Relaxed structures: NbN

One point defect at a time was put into NbN: N vacancy; C interstitial. The perfect cell has 36 atoms. Its lattice was held, and the atoms relaxed.

A neutral N vacancy in NbN (P-6m2), 36-atom cell, relaxed in PBEsol (Quantum ESPRESSO):
{"group": "R3m", "cell": {"a": 8.802, "c": 17.134}, "sites": [["N", "3a", 0, 0, 0.1113], ["N", "3a", 0, 0, 0.2779], ["N", "3a", 0, 0, 0.4443], ["N", "3a", 0, 0, 0.6107], ["N", "3a", 0, 0, 0.9448], ["N", "18c", 0.0001, 0.3331, 0.2778], ["N", "18c", 0.0002, 0.3323, 0.7778], ["Nb", "9b", 0.2219, 0.4438, 0.8611], ["Nb", "9b", 0.222, 0.4439, 0.6946], ["Nb", "9b", 0.222, 0.4439, 0.3602], ["Nb", "9b", 0.222, 0.4441, 0.1942], ["Nb", "9b", 0.2221, 0.4442, 0.028], ["Nb", "9b", 0.2221, 0.4442, 0.5285]]}

A neutral C interstitial in NbN (P-6m2), 36-atom cell, relaxed in PBEsol (Quantum ESPRESSO):
37
Lattice="4.401 -2.5409 5.7112 0 -5.0818 -5.7112 4.401 2.5409 -5.7112" pbc="T T T"
Nb 4.264 -2.627 -10.062
C 5.438 -1.949 -8.572
Nb 4.266 -2.626 -7.085
N 1.425 -4.266 -5.71
N 4.372 -4.293 -5.704
N 7.275 -4.256 -5.741
N 2.875 -1.7 -5.704
N 5.847 -1.713 -5.703
N 4.358 0.795 -5.741
Nb 2.947 -5.106 -4.308
Nb 5.83 -5.117 -4.298
Nb 7.306 -2.572 -4.291
Nb 1.459 -2.528 -4.308
Nb 4.398 -2.549 -4.284
Nb 2.89 -0.026 -4.298
Nb 5.833 -0.02 -4.291
N 4.472 -4.26 -2.863
N 7.245 -4.283 -2.865
N 2.157 -3.843 -2.86
N 5.854 -1.709 -2.87
N 2.953 -1.63 -2.863
N 4.32 0.784 -2.865
Nb 2.95 -5.101 -1.414
Nb 5.829 -5.117 -1.435
Nb 4.392 -2.553 -1.441
Nb 7.307 -2.577 -1.447
Nb 1.464 -2.528 -1.414
Nb 2.89 -0.026 -1.435
Nb 5.829 -0.016 -1.447
N 4.367 -4.26 -0.011
N 2.901 -1.721 -0.011
N 5.836 -1.719 -0.036
Nb 4.365 -2.568 1.413
N 4.399 -4.252 2.841
N 2.924 -1.697 2.841
N 5.824 -1.726 2.844
Nb 4.367 -2.568 4.266
